Monoclinic RuTiV2O8 from first principles

RuTiV2O8 was built from HfTiV2O8 (Cm; itself made from TiO2 by substitution) by replacing Hf by Ru.

We optimised the atoms and lattice with plane-wave PBEsol, keeping the symmetry. For comparison we relaxed it with the machine-learned potential MACE-MPA-0.

Computing times, on virtual CPUs of a shared Intel Xeon (Granite Rapids) server
Method | k-points | One run
PBEsol | 8×8×5 | 94 s on 8 CPUs
MACE-MPA-0 | n/a | under 1 s on 1 CPU
One run is the wall time to compute the 12-atom cell from scratch, at fixed geometry with those k-points, plus any analysis of its bands, orbitals and charges, which differs between methods.

The density of states is a broadened average over interpolated bands, and can be 20% or more from the value at the Fermi level itself. PBEsol often misses the gap of magnetic compounds like this one. The spins were started parallel, and another order may lie lower.

data_RuTiV2O8
_symmetry_space_group_name_H-M 'Cm'
_symmetry_Int_Tables_number 8
_cell_length_a 12.103
_cell_length_b 3.757
_cell_length_c 6.38
_cell_angle_alpha 90
_cell_angle_beta 109.24
_cell_angle_gamma 90
loop_
_atom_site_label
_atom_site_fract_x
_atom_site_fract_y
_atom_site_fract_z
O1 0.9319 0 0.6597
O2 0.3677 0 0.3182
O3 0.8566 0 0.0046
O4 0.065 0 0.344
O5 0.265 0 0.6607
O6 0.142 0 0.9948
O7 0.7313 0 0.3278
O8 0.6361 0 0.6825
Ti1 0.9065 0 0.3379
V1 0.1993 0 0.2664
V2 0.8019 0 0.7325
Ru1 0.0967 0 0.6708

At 0 K, MACE-MPA-0 finds no imaginary vibration at the zone centre.

Formation energy (eV/atom): PBEsol gives −2.252
Spin moment per atom (μB): PBEsol gives 0.02
Volume per atom (Å³): PBEsol gives 11.41, MACE-MPA-0 gives 12.28
Bulk modulus (GPa): MACE-MPA-0 gives 150
Density of states within 0.4 eV of E_F (states/eV per atom): PBEsol gives 0.29

It has no band gap in PBEsol, and the states at the Fermi level are mainly V d and Ru d. The hybrid HSE06 in a DFT program has no result, as its electronic state failed the program's own checks.